Relaxed structures: In2Cu

The crystal structure of In2Cu at 20 GPa was changed from Fm-3m to I4/mmm, I4/mcm or P4/mmm. The composition was held, and the atoms and the lattice relaxed at 20 GPa within each structure's symmetry.

In2Cu (I4/mcm), at 20 GPa, relaxed in PBEsol (GPAW):
{"group": "I4/mcm", "cell": {"a": 6.232, "c": 4.989}, "sites": [["Cu", "4a", 0, 0, 0.25], ["In", "8h", 0.1604, 0.3396, 0.5]]}

In2Cu (P4/mmm), at 20 GPa, relaxed in PBEsol (GPAW):
{"group": "P4/mmm", "cell": {"a": 4.174, "c": 2.955}, "sites": [["Cu", "1a", 0, 0, 0], ["In", "2e", 0, 0.5, 0.5]]}
